Relaxed structures from a DFT study of interstitial Ti in Te (P3121)

They can include metastable forms and reference structures, such as a clean host or a free molecule. Learned potentials proposed many of the starting structures, and made any amorphous part.

A periodic cell (Te54Ti, charge -4), relaxed in r2SCAN+rVV10:
55
Lattice="-13.4167 0 0 -6.7084 -11.6192 0 -6.7084 3.8731 11.8911" pbc="T T T"
Te -14.052 -8.9 0.043
Te -9.658 -9.128 0.101
Te -18.565 -8.992 0.112
Te -14.122 -1.161 0.092
Te -16.321 -5.164 0.151
Te -5.461 -1.267 0.15
Te -10.114 -3.836 1.948
Te -5.534 -3.721 1.921
Te -7.518 0.01 1.853
Te -12.22 -7.671 2.01
Te -7.652 -7.65 2.033
Te -14.423 -3.727 1.966
Te -2.924 0.129 2.022
Te -16.568 -7.614 2.083
Te -12.004 0.097 2.139
Te -7.3 -2.694 3.842
Te -16.197 -2.512 3.842
Te -9.495 1.219 3.804
Te -9.512 -6.664 3.939
Te -14.02 -6.559 3.911
Te -18.36 -6.377 3.873
Te -11.873 -2.827 3.918
Te -4.949 1.122 3.854
Te -13.752 1.129 4.078
Te -16.368 -4.987 5.804
Te -18.309 -1.026 5.801
Te -14.414 -9.154 5.854
Te -22.956 -8.774 5.95
Te -7.273 -4.842 5.896
Te -12.002 -5.19 5.96
Te -14.092 -1.266 6.04
Te -9.709 -1.136 5.984
Te -18.656 -9.009 6.107
Te -7.694 -0.147 7.747
Ti -10.051 1.125 7.65
Te -12.404 -7.761 7.933
Te -14.544 -3.929 7.915
Te -18.858 -3.801 7.92
Te -21.08 -7.703 7.996
Te -16.776 -7.669 8.018
Te -10.079 -3.99 7.965
Te -16.631 0.113 7.953
Te -12.394 -0.268 8.227
Te -20.687 -2.799 9.83
Te -18.609 1.114 9.784
Te -14.041 -6.704 9.936
Te -22.953 -6.631 9.866
Te -16.314 -2.941 9.877
Te -18.59 -6.717 10.028
Te -11.79 -3.001 9.986
Te -14.337 1.02 10.012
Te -9.844 1.187 10.251
Te -18.584 -1.12 11.829
Te -16.381 2.796 11.805
Te -14.3 -1.326 11.875

A periodic cell (Te54Ti, charge -4), relaxed in r2SCAN+rVV10:
55
Lattice="-13.4167 0 0 -6.7084 -11.6192 0 -6.7084 3.8731 11.8911" pbc="T T T"
Te -18.554 -9.032 0.023
Te -9.444 -8.705 0.014
Te -12.001 -5.338 0
Te -14.221 -9.175 0.073
Te -16.283 -5.165 0.116
Ti -16.445 -10.726 0.228
Te -3.142 0.132 1.933
Te -14.369 -3.713 1.969
Te -9.92 -3.737 1.972
Te -5.475 -3.696 1.972
Te -12.009 0.077 1.999
Te -7.622 -7.564 2.055
Te -11.936 -7.46 2.145
Te -16.438 -7.455 2.221
Te -7.82 0.318 2.195
Te -11.702 -2.681 3.842
Te -13.829 -6.511 3.919
Te -9.369 -6.306 3.922
Te -16.161 -2.695 3.918
Te -7.205 -2.596 3.909
Te -4.778 1.262 3.925
Te -16.417 -10.302 4.039
Te -18.406 -6.485 3.995
Te -14.023 1.289 4.013
Te -23.024 -9.12 5.796
Te -7.472 -5.167 5.871
Te -11.896 -5.118 5.855
Te -18.632 -1.317 5.937
Te -13.91 -0.892 5.938
Te -14.245 -9.058 5.96
Te -18.492 -8.675 6.014
Te -16.156 -4.819 5.973
Te -9.662 -1.304 6.016
Te -12.38 -7.873 7.766
Te -21.189 -7.743 7.873
Te -9.891 -3.757 7.859
Te -14.317 -3.748 7.939
Te -16.822 -0.126 7.895
Te -7.766 -0.067 7.95
Te -12.026 0.157 7.941
Te -16.553 -7.642 7.979
Te -18.969 -3.936 7.97
Te -23.319 -6.678 9.448
Te -18.732 0.797 9.747
Te -14.025 -6.84 9.816
Te -13.88 1.267 9.784
Te -18.352 -6.525 9.865
Te -20.764 -2.994 9.876
Te -11.622 -2.846 9.859
Te -16.109 -2.69 9.861
Te -9.535 0.953 9.883
Te -16.417 2.186 11.616
Te -20.755 2.604 11.844
Te -13.913 -0.966 11.881
Te -11.718 2.918 11.884

A periodic cell (Te54Ti), relaxed in r2SCAN+rVV10:
55
Lattice="-13.4167 0 0 -6.7084 -11.6192 0 -6.7084 3.8731 11.8911" pbc="T T T"
Te -18.543 -8.93 0.001
Te -0.706 -1.133 0.009
Te -5.177 -1.018 0.036
Te -16.302 -4.996 0.09
Te -11.77 -4.94 0.053
Te -9.511 -1.113 0.071
Te -16.661 -7.532 1.948
Te -12.213 -7.73 2.025
Te -7.806 -7.708 1.979
Te -9.974 -3.862 2.036
Te -14.459 -3.808 2.015
Te -5.522 -3.719 1.956
Te -12.318 -0.034 1.985
Te -7.653 0.029 1.985
Te -3.268 0.059 2.013
Te -16.559 -10.378 3.584
Te -18.439 -6.457 3.802
Te -14.021 -6.668 3.899
Te -7.283 -2.738 3.938
Te -14.222 0.994 3.891
Te -9.512 -6.697 3.971
Te -11.726 -2.907 4.02
Te -16.249 -2.769 3.959
Te -5.11 1.108 3.955
Te -18.797 -8.723 5.659
Te -14.138 -8.768 5.925
Te -20.69 -4.909 5.939
Te -14.082 -1.056 5.9
Te -22.998 -8.816 5.975
Te -16.224 -4.899 5.955
Te -5.113 -0.994 5.963
Te -11.756 -5.102 6.076
Te -9.609 -1.2 6.157
Ti -9.9 1.496 6.231
Te -18.895 -3.844 7.931
Te -14.435 -3.795 7.948
Te -12.137 0.039 7.903
Te -16.68 0.066 7.947
Te -21.034 -7.729 7.98
Te -16.397 -7.71 8.003
Te -7.877 0.128 8.043
Te -9.921 -4.086 8.051
Te -11.937 -7.717 8.161
Te -18.404 -6.755 9.809
Te -14.002 1.172 9.848
Te -11.684 -2.953 9.937
Te -20.64 -2.9 9.914
Te -16.217 -2.776 9.881
Te -18.41 1.092 9.935
Te -22.813 -6.694 9.952
Te -13.789 -6.696 9.96
Te -9.666 1.1 10.004
Te -14.014 -0.964 11.821
Te -20.714 -5.056 11.873
Te -16.306 -4.937 11.88

A periodic cell (Te54Ti, charge -3, atomic moments summing to 0.7 μB), relaxed in r2SCAN+rVV10:
55
Lattice="-13.4167 0 0 -6.7084 -11.6192 0 -6.7084 3.8731 11.8911" pbc="T T T"
Te -5.014 -8.649 0.018
Te -11.839 -5.102 0.025
Te -16.135 -4.878 0.023
Te -9.742 -1.27 0.046
Te -12.141 -7.706 1.837
Te -5.614 -3.743 1.9
Te -7.802 -0.022 1.949
Te -16.522 -7.645 2.036
Te -14.351 -3.796 2.019
Te -10.04 -3.813 1.994
Te -3.382 -0.182 1.952
Te -12.331 0.195 1.974
Te -7.506 -7.346 2.063
Ti -9.698 -9.044 2.342
Te -20.819 -10.262 3.866
Te -7.259 -2.758 3.925
Te -4.998 1.097 3.88
Te -13.854 -6.729 3.986
Te -9.462 -6.71 3.992
Te -18.153 -6.487 4.003
Te -16.119 -2.814 3.992
Te -11.769 -2.782 3.973
Te -9.479 1.033 3.963
Te -16.206 -5.161 5.943
Te -18.59 -8.894 5.991
Te -13.935 -8.867 5.974
Te -20.689 -5.015 6.04
Te -11.795 -4.974 6.013
Te -18.53 -1.252 6.045
Te -14.171 -1.22 5.992
Te -9.53 -1.098 5.988
Te -22.985 -8.956 6.153
Te -16.776 -7.779 7.921
Te -12.381 0.095 7.872
Te -21.093 -7.643 7.997
Te -12.059 -7.626 7.954
Te -18.873 -3.853 7.968
Te -14.393 -3.841 7.954
Te -9.91 -3.73 7.961
Te -16.689 0.012 7.965
Te -7.615 0.088 7.957
Te -13.97 -6.507 9.746
Te -18.716 -6.731 9.811
Te -16.227 -2.738 9.842
Te -14.187 1.115 9.82
Te -22.962 -6.641 9.915
Te -20.617 -2.835 9.918
Te -11.652 -2.652 9.876
Te -18.493 1.134 9.881
Te -9.44 1.13 9.855
Te -16.337 -5.31 11.657
Te -12.139 2.538 11.745
Te -20.856 -5.252 11.85
Te -14.24 -1.247 11.862
Te -7.307 2.926 11.881

A periodic cell (Te54Ti, charge +1, atomic moments summing to 0.8 μB), relaxed in r2SCAN+rVV10:
55
Lattice="-13.4167 0 0 -6.7084 -11.6192 0 -6.7084 3.8731 11.8911" pbc="T T T"
Te -14.077 -8.794 -0.001
Te -9.542 -8.786 0.013
Te -11.749 -4.859 0.017
Te -7.225 -4.941 0.009
Te -13.948 -1.068 0.046
Te -5.077 -1.005 0.035
Te -18.44 -8.924 0.076
Te -16.188 -5.045 0.209
Te -12.281 -7.71 1.937
Te -7.719 -7.735 1.993
Te -9.947 -3.912 1.993
Te -5.41 -3.836 1.978
Te -12.149 0.043 2.006
Te -7.652 0.064 1.974
Te -3.256 0.059 2.002
Te -16.614 -7.756 2.055
Te -14.327 -3.797 2.103
Te -18.452 -6.662 3.944
Te -14.078 -6.741 3.909
Te -9.492 -6.732 3.934
Te -11.871 -2.976 3.909
Te -7.234 -2.797 3.88
Te -9.473 1.091 3.903
Te -16.211 -2.77 4.004
Te -13.956 1.024 3.958
Te -5.009 1.104 3.951
Te -9.59 -1.368 5.692
Te -12.04 -5.169 5.819
Te -18.438 -8.742 5.93
Te -7.326 -4.899 5.932
Te -14.027 -1.145 5.886
Te -14.113 -8.926 5.95
Te -22.913 -8.832 5.956
Te -16.311 -4.917 5.981
Te -5.078 -0.995 5.967
Te -12.167 0.06 7.812
Te -21.092 -7.742 7.918
Te -12.279 -7.736 7.894
Te -10.11 -4.123 7.86
Te -14.507 -3.854 7.936
Te -19.018 -3.78 7.905
Te -16.68 -7.702 7.966
Te -16.613 0.05 7.955
Te -7.577 0.209 8.034
Ti -9.752 -1.373 8.318
Te -22.856 -6.791 9.897
Te -18.45 -6.656 9.883
Te -13.981 -6.728 9.897
Te -11.784 -2.986 9.861
Te -16.224 -2.793 9.902
Te -20.753 -2.659 9.857
Te -13.884 1.02 9.922
Te -18.241 1.173 9.937
Te -9.494 0.901 10.043
Te -16.128 2.722 11.884

A periodic cell (Te117Ti, charge +4), relaxed in r2SCAN+rVV10:
118
Lattice="11.1806 11.6192 5.9455 -11.1806 11.6192 -5.9455 -6.7084 11.6192 11.8911" pbc="T T T"
Te -9.882 11.703 -3.969
Te -5.1 8.703 -1.979
Te -5.126 16.467 -1.96
Te -7.422 12.641 -1.782
Te -9.712 16.583 -1.775
Te -5.11 6.646 0.011
Te -0.587 6.697 -0.029
Te -2.867 10.515 -0.004
Te -0.627 14.402 -0.012
Te -11.723 18.253 -0.035
Te -7.269 18.293 0.027
Te -2.83 18.337 0.008
Te -0.486 22.29 -0.031
Te -7.332 10.505 0.109
Te -5.087 14.405 0.052
Te -9.573 14.457 0.132
Te 1.222 7.699 1.941
Te -1.04 11.543 1.949
Te -1.151 3.899 2.041
Te 3.383 3.982 2.025
Te -3.322 7.706 1.986
Te -5.508 11.583 2.037
Te 3.41 11.583 1.986
Te -12.273 15.466 2.017
Te -3.267 15.466 1.992
Te 1.169 15.468 1.957
Te -14.465 19.312 1.967
Te -9.884 19.274 1.961
Te -5.466 19.331 1.999
Te 3.415 19.341 1.986
Te -1.034 19.375 1.976
Te -3.262 23.206 1.984
Te -7.729 15.486 2.06
Te -0.569 8.754 3.89
Te -2.807 12.615 3.928
Te 1.607 12.676 3.92
Te 3.831 16.523 3.949
Te -0.628 16.582 3.92
Te -11.699 20.308 3.895
Te -2.823 20.424 3.94
Te -5.086 24.242 3.941
Te -2.934 4.918 4.004
Te 3.904 8.744 3.978
Te -5.081 8.771 3.985
Te -7.304 12.638 3.997
Te 6.1 12.653 3.977
Te -9.557 16.493 4.016
Te -5.042 16.514 3.969
Te -7.298 20.354 3.957
Te 1.639 20.401 3.965
Te -0.566 24.368 3.96
Te -2.716 10.529 5.887
Te 1.63 10.547 5.942
Te -5.098 14.386 5.922
Te 3.837 14.446 5.943
Te -0.593 14.482 5.876
Te -11.803 18.289 5.929
Te -7.338 18.281 5.935
Te -2.823 18.333 5.931
Te 1.608 18.323 5.932
Te -13.982 22.203 5.892
Te -9.586 22.178 5.937
Te -5.089 22.178 5.936
Te -0.551 22.285 5.93
Te -7.331 26.044 5.934
Te 6.131 10.56 5.953
Te -9.576 14.402 5.983
Te 8.324 14.452 5.956
Te -2.849 26.043 5.956
Ti -14.054 24.92 6.327
Te -0.699 11.505 7.619
Te -5.542 11.616 7.891
Te -7.792 15.482 7.935
Te -3.277 15.457 7.894
Te 1.177 15.55 7.859
Te 5.618 15.493 7.916
Te -10.021 19.331 7.914
Te 3.399 19.341 7.942
Te -5.546 19.37 7.905
Te -1.025 19.383 7.922
Te -7.81 23.209 7.918
Te -3.307 23.217 7.92
Te -5.559 27.06 7.915
Te 3.513 11.586 7.95
Te 1.197 23.255 7.969
Te -12.339 23.382 8.035
Te -9.992 27.119 7.992
Te -2.824 12.787 9.612
Te -0.63 16.751 9.722
Te -5.059 16.736 9.785
Te 1.691 12.596 9.866
Te -7.267 12.734 9.888
Te -9.575 16.522 9.902
Te 3.843 16.521 9.912
Te -7.336 20.405 9.893
Te 1.627 20.415 9.919
Te -2.828 20.475 9.923
Te -9.58 24.244 9.919
Te -5.097 24.254 9.901
Te -0.63 24.294 9.933
Te -7.372 28.098 9.885
Te -2.897 28.129 9.925
Te -5.041 32.054 9.897
Te -0.452 14.541 11.728
Te -5.2 14.722 11.874
Te 1.627 18.333 11.911
Te 6.079 18.299 11.911
Te -2.759 18.398 11.883
Te -5.063 22.168 11.881
Te -0.609 22.204 11.915
Te 3.854 22.153 11.903
Te -2.873 26.04 11.896
Te -5.085 29.969 11.881
Te 3.421 19.349 13.891
Te -0.984 19.369 13.873
Te 1.174 23.23 13.898
Te -1.087 27.087 13.872
Te 1.662 20.424 15.876

A periodic cell (Te117Ti, charge -4), relaxed in r2SCAN+rVV10:
118
Lattice="11.1806 11.6192 5.9455 -11.1806 11.6192 -5.9455 -6.7084 11.6192 11.8911" pbc="T T T"
Te -9.7 11.606 -3.947
Te -9.496 16.599 -1.927
Te -4.778 16.598 -1.882
Te -5.146 8.796 -1.839
Te -7.047 12.975 -1.736
Te -0.788 21.834 -0.139
Te -0.537 6.68 0.029
Te -2.736 10.615 0.035
Te -9.505 14.497 0.041
Te -2.855 18.14 0.009
Te -11.765 18.333 0.025
Te -7.309 18.33 0.035
Te -5.052 6.597 0.085
Te -7.396 10.266 0.118
Te -4.982 14.399 0.12
Te -0.438 14.447 0.085
Te -0.896 3.788 1.948
Te -3.268 7.729 2.007
Te 1.271 7.755 1.985
Te -5.593 11.516 1.961
Te -0.963 11.641 2.019
Te 3.529 11.614 1.98
Te -12.167 15.514 1.99
Te -7.727 15.52 2.045
Te -14.556 19.365 1.988
Te -10.016 19.394 2.027
Te -5.523 19.381 2.028
Te -0.953 19.409 2.004
Te 3.486 19.405 2.002
Te -3.177 23.194 1.962
Te 1.345 15.536 2.079
Te -3.197 15.566 2.076
Te 3.709 4.237 2.156
Te -2.696 4.88 3.936
Te -5.102 8.736 3.944
Te -2.812 12.68 3.922
Te -2.767 20.426 3.933
Te -0.525 8.79 3.967
Te 3.951 8.785 3.968
Te -7.342 12.543 3.963
Te 6.188 12.617 3.962
Te 1.744 12.66 3.981
Te -9.531 16.544 4.023
Te -5.085 16.581 3.985
Te -0.473 16.598 3.991
Te 3.968 16.576 4.017
Te -7.311 20.428 4.012
Te -11.804 20.481 3.986
Te 1.78 20.475 3.986
Te -4.983 24.26 3.965
Te -0.404 24.27 3.954
Te -14.098 22.492 5.79
Te -2.898 10.525 5.856
Te -5.118 14.448 5.897
Te -0.616 14.411 5.925
Te -2.821 18.341 5.901
Te -0.512 22.2 5.927
Te -2.753 26.072 5.936
Te 1.698 10.566 5.976
Te 6.146 10.553 5.974
Te -9.503 14.448 5.99
Te 3.924 14.424 5.998
Te 8.412 14.401 5.967
Te 1.629 18.182 5.965
Te -7.281 18.33 6.001
Te -11.761 18.386 5.991
Te -4.994 22.182 5.974
Te -7.262 26.015 6.032
Te -9.551 22.217 6.064
Ti -14.093 24.781 7.439
Te -5.615 11.476 7.845
Te -1.161 11.584 7.823
Te -3.32 15.525 7.858
Te -0.998 19.282 7.917
Te 1.289 23.16 7.921
Te -3.166 23.253 7.918
Te 3.406 11.619 8
Te 1.069 15.371 7.984
Te 5.695 15.411 7.984
Te -7.688 15.465 7.975
Te 3.385 19.123 7.969
Te -10.039 19.403 8.026
Te -5.455 19.357 7.953
Te -7.642 23.23 7.983
Te -5.404 27.099 7.955
Te -9.75 27.123 8.172
Te -12.057 23.247 8.38
Te -3.147 12.681 9.605
Te -7.488 12.319 9.822
Te -5.056 16.373 9.944
Te -0.801 16.37 9.926
Te -9.477 16.512 9.949
Te 3.857 16.464 9.928
Te 1.532 20.16 9.912
Te -2.815 20.33 9.852
Te -7.24 20.393 9.94
Te -4.94 24.274 9.913
Te -0.539 24.252 9.877
Te -2.77 28.208 9.919
Te -5.276 31.959 9.887
Te 1.554 12.643 9.976
Te -9.239 24.415 10.019
Te -7.09 28.157 10
Te -5.147 14.042 11.757
Te 3.725 22.014 11.804
Te -0.634 22.164 11.842
Te 1.527 18.068 11.906
Te -2.865 18.284 11.861
Te 6.085 18.26 11.889
Te -5 22.19 11.907
Te -2.761 26.115 11.921
Te -5.047 29.92 11.911
Te -0.739 14.291 11.958
Te 3.365 19.229 13.85
Te -0.945 19.366 13.89
Te 1.256 23.144 13.861
Te -0.975 27.132 13.916
Te 1.519 20.217 15.79

A periodic cell (Te117Ti, charge +4), relaxed in r2SCAN+rVV10:
118
Lattice="11.1806 11.6192 5.9455 -11.1806 11.6192 -5.9455 -6.7084 11.6192 11.8911" pbc="T T T"
Te -9.893 11.716 -3.964
Te -5.096 8.685 -1.975
Te -5.121 16.448 -1.957
Te -7.422 12.638 -1.774
Te -9.712 16.564 -1.772
Te -5.102 6.648 0.019
Te -0.586 6.702 -0.036
Te -2.859 10.519 -0.009
Te -5.09 14.404 0.049
Te -0.63 14.408 -0.017
Te -11.716 18.261 -0.043
Te -7.269 18.304 0.034
Te -2.833 18.343 0.01
Te -0.494 22.299 -0.015
Te -7.336 10.521 0.104
Te -9.581 14.458 0.129
Te 1.222 7.696 1.944
Te -1.039 11.55 1.946
Te -1.16 3.898 2.038
Te 3.39 3.982 2.017
Te -3.317 7.712 1.988
Te -5.513 11.585 2.031
Te 3.408 11.582 1.984
Te -12.274 15.469 2.014
Te -3.269 15.467 1.99
Te 1.171 15.466 1.951
Te -14.471 19.324 1.97
Te -9.886 19.285 1.967
Te -5.464 19.335 2.005
Te 3.413 19.335 1.986
Te -1.041 19.386 1.979
Te -3.269 23.212 1.985
Te -7.737 15.484 2.06
Te -0.567 8.739 3.895
Te -2.805 12.613 3.922
Te 1.612 12.674 3.926
Te -0.622 16.562 3.914
Te -11.707 20.3 3.912
Te -2.825 20.41 3.949
Te -5.09 24.237 3.948
Te -2.936 4.904 4.006
Te 3.896 8.727 3.981
Te -5.084 8.759 3.98
Te -7.309 12.63 3.994
Te 6.101 12.635 3.978
Te -9.564 16.485 4.012
Te -5.042 16.492 3.975
Te 3.829 16.501 3.958
Te -7.296 20.341 3.967
Te 1.641 20.398 3.962
Te -0.573 24.366 3.97
Te -2.715 10.549 5.877
Te 1.641 10.57 5.941
Te 6.131 10.561 5.949
Te -5.107 14.382 5.916
Te 3.837 14.442 5.938
Te -0.596 14.492 5.874
Te 8.32 14.453 5.947
Te -11.798 18.292 5.926
Te -7.342 18.281 5.938
Te -2.818 18.331 5.941
Te 1.603 18.334 5.93
Te -13.996 22.24 5.89
Te -9.583 22.191 5.936
Te -5.085 22.184 5.936
Te -0.556 22.292 5.923
Te -7.324 26.057 5.932
Te -9.582 14.408 5.974
Te -2.856 26.047 5.958
Ti -14.016 24.954 6.295
Te -0.697 11.519 7.617
Te -5.548 11.612 7.891
Te 3.522 11.582 7.948
Te -3.286 15.447 7.889
Te -7.797 15.485 7.927
Te 5.613 15.488 7.917
Te 1.168 15.551 7.864
Te -10.019 19.335 7.919
Te 3.398 19.342 7.942
Te -5.544 19.357 7.908
Te -1.031 19.383 7.932
Te -7.806 23.213 7.919
Te -3.302 23.212 7.925
Te -5.558 27.074 7.915
Te 1.188 23.256 7.965
Te -12.343 23.404 8.027
Te -9.98 27.127 7.999
Te -2.815 12.787 9.587
Te -0.634 16.744 9.735
Te -5.06 16.724 9.787
Te 1.697 12.585 9.864
Te -7.267 12.719 9.892
Te -9.574 16.512 9.903
Te 3.84 16.511 9.912
Te -7.332 20.395 9.897
Te 1.627 20.41 9.921
Te -2.841 20.46 9.926
Te -9.576 24.233 9.923
Te -5.091 24.25 9.904
Te -0.63 24.28 9.94
Te -7.373 28.087 9.895
Te -2.893 28.12 9.927
Te -5.038 32.037 9.909
Te -0.414 14.556 11.716
Te -5.189 14.714 11.868
Te 6.086 18.308 11.901
Te -2.77 18.396 11.886
Te 1.632 18.357 11.909
Te -5.068 22.184 11.877
Te -0.612 22.209 11.913
Te 3.849 22.159 11.896
Te -2.865 26.051 11.894
Te -5.081 29.966 11.883
Te -0.993 19.372 13.877
Te 3.427 19.359 13.889
Te 1.175 23.233 13.895
Te -1.084 27.09 13.877
Te 1.666 20.411 15.882

A periodic cell (Te117Ti, charge +2), relaxed in r2SCAN+rVV10:
118
Lattice="11.1806 11.6192 5.9455 -11.1806 11.6192 -5.9455 -6.7084 11.6192 11.8911" pbc="T T T"
Te -9.857 11.618 -3.977
Te -5.102 8.669 -1.953
Te -5.132 16.466 -1.966
Te -9.64 16.486 -1.877
Te -7.438 12.612 -1.759
Te -5.097 6.633 0.032
Te -0.605 6.718 -0.018
Te -2.849 10.544 0.018
Te -5.097 14.419 0.038
Te -0.634 14.408 -0.005
Te -11.745 18.275 -0.026
Te -7.312 18.317 0.014
Te -2.844 18.354 -0.006
Te -0.503 22.254 -0.022
Te -7.343 10.492 0.113
Te -9.598 14.436 0.089
Te 3.347 3.924 1.922
Te -1.12 3.88 2.006
Te -3.311 7.72 1.99
Te 1.181 7.724 1.968
Te -5.538 11.581 2.038
Te -1.049 11.577 1.987
Te 3.409 11.589 1.996
Te -12.269 15.477 2.007
Te -7.775 15.483 2.027
Te -3.293 15.49 1.965
Te 1.15 15.452 1.977
Te 3.386 19.138 2.047
Te -14.461 19.325 1.989
Te -9.97 19.322 1.974
Te -5.515 19.374 1.977
Te -1.047 19.367 1.969
Te -3.277 23.262 1.961
Te -0.602 8.754 3.94
Te -0.637 16.511 3.947
Te -5.089 16.575 3.908
Te -2.824 20.472 3.903
Te -5.071 24.278 3.928
Te -0.556 24.32 3.932
Te -2.882 4.91 3.988
Te -5.089 8.749 3.977
Te 3.862 8.765 3.971
Te -7.331 12.63 3.995
Te -2.834 12.633 3.961
Te 1.619 12.625 3.972
Te 6.085 12.658 3.962
Te -9.566 16.517 3.997
Te 3.818 16.468 3.989
Te -11.764 20.341 3.96
Te 1.642 20.302 3.984
Te -7.318 20.402 3.952
Te -2.821 10.565 5.944
Te 6.118 10.582 5.939
Te -0.631 14.442 5.922
Te -5.094 14.523 5.888
Te 8.321 14.453 5.941
Te -7.336 18.336 5.931
Te -2.88 18.38 5.905
Te -5.076 22.215 5.926
Te -0.583 22.253 5.899
Te -7.317 26.05 5.937
Te -2.848 26.052 5.95
Te 1.599 10.544 5.964
Te -9.581 14.428 5.962
Te 3.843 14.397 5.976
Te -11.789 18.283 5.954
Te 1.582 18.255 5.962
Te -9.573 22.186 5.971
Te -13.929 22.067 6.103
Ti -14.056 24.711 6.219
Te -3.318 15.765 7.758
Te 3.439 11.549 7.922
Te -5.577 11.585 7.862
Te -1.014 11.576 7.9
Te -7.792 15.494 7.911
Te 1.135 15.499 7.901
Te 5.621 15.482 7.93
Te -10.021 19.337 7.934
Te 3.384 19.309 7.945
Te -1.067 19.378 7.919
Te -5.565 19.453 7.907
Te -7.772 23.222 7.934
Te -3.296 23.243 7.919
Te 1.161 23.232 7.949
Te -5.556 27.077 7.915
Te -10.015 27.094 7.994
Te -12.345 23.316 8.096
Te -3.017 12.893 9.535
Te -5.071 16.819 9.677
Te -0.661 16.686 9.776
Te 1.664 12.577 9.888
Te -7.273 12.68 9.884
Te -9.564 16.517 9.899
Te 3.841 16.51 9.918
Te -7.365 20.439 9.928
Te 1.598 20.375 9.909
Te -2.841 20.477 9.911
Te -9.52 24.25 9.949
Te -5.084 24.268 9.906
Te -0.635 24.281 9.92
Te -7.401 28.089 9.877
Te -2.878 28.127 9.934
Te -5.026 32.007 9.939
Te -0.494 14.486 11.727
Te -5.161 14.643 11.752
Te 1.619 18.326 11.909
Te 6.109 18.299 11.905
Te -2.82 18.402 11.867
Te 3.81 22.139 11.875
Te -5.075 22.198 11.889
Te -0.611 22.205 11.898
Te -2.867 26.048 11.91
Te -5.099 29.889 11.893
Te 3.408 19.348 13.877
Te -1.052 19.37 13.882
Te 1.167 23.241 13.878
Te -1.089 27.076 13.892
Te 1.638 20.419 15.858

A periodic cell (Te117Ti), relaxed in r2SCAN+rVV10:
118
Lattice="11.1806 11.6192 5.9455 -11.1806 11.6192 -5.9455 -6.7084 11.6192 11.8911" pbc="T T T"
Te -9.919 11.613 -3.979
Te -5.102 8.756 -2.094
Te -9.521 16.498 -1.986
Te -5.069 16.494 -1.985
Te -7.234 12.648 -1.947
Te -11.84 18.239 -0.058
Te -0.609 6.758 -0.001
Te -7.235 10.601 0.002
Te -9.536 14.439 0
Te -5.111 14.46 0.019
Te -0.544 14.482 0.025
Te -7.298 18.32 0.004
Te -2.807 18.306 -0.014
Te -0.559 22.203 -0.002
Te -5.025 6.691 0.053
Te -2.752 10.525 0.202
Te -12.247 15.432 1.946
Te -14.498 19.257 1.944
Te -10.082 19.279 1.931
Te 3.391 19.335 1.923
Te -1.013 3.863 1.991
Te 3.452 3.875 1.973
Te -3.264 7.685 2.037
Te 1.176 7.758 1.971
Te -5.504 11.636 2.027
Te 3.505 11.623 2.029
Te -7.758 15.481 1.991
Te -3.296 15.483 1.991
Te 1.22 15.515 2.008
Te -5.478 19.347 1.956
Te -1.041 19.362 1.984
Te -3.281 23.239 1.983
Te -0.984 11.634 2.101
Te -12.042 20.168 3.823
Te 3.877 16.537 3.945
Te -7.306 20.373 3.907
Te 1.654 20.4 3.936
Te -0.545 24.256 3.936
Te -2.854 4.856 3.954
Te -5.088 8.738 3.977
Te -0.608 8.743 3.978
Te 3.896 8.75 3.969
Te -2.832 12.647 4.03
Te 6.145 12.639 3.972
Te -7.317 12.655 3.987
Te 1.674 12.66 3.994
Te -9.575 16.496 3.961
Te -5.07 16.516 3.968
Te -0.591 16.534 3.971
Te -2.835 20.39 3.955
Te -5.08 24.28 3.954
Te -9.714 21.896 5.579
Te -11.997 18.147 5.77
Te -14.081 22.092 5.814
Te -7.311 10.573 5.942
Te 6.121 10.574 5.948
Te 3.871 14.476 5.917
Te -2.858 18.344 5.946
Te -7.353 18.358 5.938
Te 1.646 18.351 5.933
Te -0.562 22.196 5.92
Te -2.852 26.012 5.917
Te -7.349 26.054 5.901
Te -2.83 10.561 5.967
Te 1.642 10.585 5.951
Te 8.374 14.438 5.967
Te -9.543 14.451 5.96
Te -5.066 14.466 5.958
Te -0.585 14.484 5.951
Te -5.108 22.24 5.964
Te -12.18 23.362 7.709
Te -10.083 19.222 7.831
Te -5.51 11.597 7.918
Te -1.024 11.599 7.923
Te 3.409 11.638 7.93
Te -7.749 15.488 7.941
Te -3.28 15.507 7.94
Te 1.214 15.53 7.922
Te 5.646 15.534 7.897
Te -5.608 19.436 7.926
Te -1.065 19.394 7.908
Te 3.443 19.366 7.919
Te -3.238 23.235 7.925
Te 1.225 23.219 7.909
Te -10.007 27.069 7.919
Te -5.529 27.082 7.892
Te -7.65 23.376 8.063
Ti -9.9 21.945 8.196
Te -7.281 12.629 9.908
Te -2.846 12.585 9.877
Te 1.628 12.695 9.877
Te -5.069 16.538 9.92
Te 3.819 16.509 9.867
Te -0.601 16.585 9.87
Te -2.834 20.406 9.906
Te 1.642 20.38 9.898
Te -7.344 20.537 9.927
Te -0.558 24.24 9.9
Te -2.906 28.026 9.862
Te -7.317 28.1 9.888
Te -5.097 31.955 9.872
Te -9.499 16.49 9.955
Te -9.544 24.133 10.035
Te -4.867 24.339 9.986
Te -0.611 14.506 11.828
Te 6.028 18.258 11.834
Te -5.057 14.475 11.889
Te -2.829 18.338 11.887
Te 1.62 18.31 11.866
Te -0.581 22.191 11.894
Te -4.995 22.261 11.936
Te -2.804 26.002 11.905
Te -5.125 29.908 11.856
Te 3.434 19.323 13.851
Te -1.033 19.352 13.871
Te 1.211 23.219 13.875
Te -1.026 27.122 13.877
Te 1.67 20.366 15.852
